Relaxed structures: HfZrGe2O8

One point defect at a time was put into HfZrGe2O8: O vacancy; Ge vacancy; Zr-on-Ge antisite. The perfect cell has 24 atoms. Its lattice was held, and the atoms relaxed.

A neutral O vacancy in HfZrGe2O8 (P422), 24-atom cell, relaxed in PBEsol (VASP):
23
Lattice="0 -4.6924 -5.0976 -5.0976 4.6924 0 0 4.6924 -5.0976" pbc="T T T"
O -1.591 1.132 -8.597
O -3.483 3.497 -8.572
Hf -0.009 2.335 -7.612
Hf -5.013 2.413 -7.608
O -1.593 -1.223 -6.713
O -3.486 1.199 -6.716
O -1.609 3.499 -6.721
O -3.532 5.879 -6.676
O -0.992 1.168 -5.985
O -4.166 3.483 -6.035
Zr -2.58 2.401 -5.165
Ge -5.09 4.678 -5.107
Ge -0.04 4.679 -5.067
Zr -2.588 7.026 -5.092
O -4.178 1.207 -4.158
O -0.939 -1.186 -4.145
O -0.945 3.399 -4.134
O -4.241 5.861 -4.083
O -3.495 3.467 -3.485
Ge -2.351 0.187 -2.75
Ge -2.563 4.665 -2.531
O -0.926 1.207 -0.953
O -4.164 3.526 -0.95

A neutral Ge vacancy in HfZrGe2O8 (P422), 24-atom cell, spin-polarized, relaxed in PBEsol (VASP):
{"group": "F222", "cell": {"a": 9.385, "b": 10.195, "c": 10.195}, "sites": [["Ge", "4b", 0, 0, 0.5], ["Ge", "8j", 0.0036, 0.25, 0.25], ["Hf", "8i", 0.25, 0.0006, 0.25], ["O", "16k", 0.1219, 0.1561, 0.6586], ["O", "16k", 0.125, 0.093, 0.4059], ["O", "16k", 0.1266, 0.1563, 0.1579], ["O", "16k", 0.1446, 0.0921, 0.9066], ["Zr", "8h", 0.25, 0.25, 0.5003]]}

A neutral Zr-on-Ge antisite in HfZrGe2O8 (P422), 24-atom cell, relaxed in PBEsol (VASP):
{"group": "F222", "cell": {"a": 9.385, "b": 10.195, "c": 10.195}, "sites": [["Ge", "4c", 0.25, 0.25, 0.25], ["Ge", "8e", 0.2469, 0, 0], ["Hf", "8f", 0, 0.2452, 0.5], ["O", "16k", 0.1061, 0.1513, 0.6503], ["O", "16k", 0.1201, 0.1579, 0.1565], ["O", "16k", 0.1302, 0.099, 0.9027], ["O", "16k", 0.1312, 0.0943, 0.4071], ["Zr", "4d", 0.25, 0.25, 0.75], ["Zr", "8g", 0, 0, 0.2549]]}
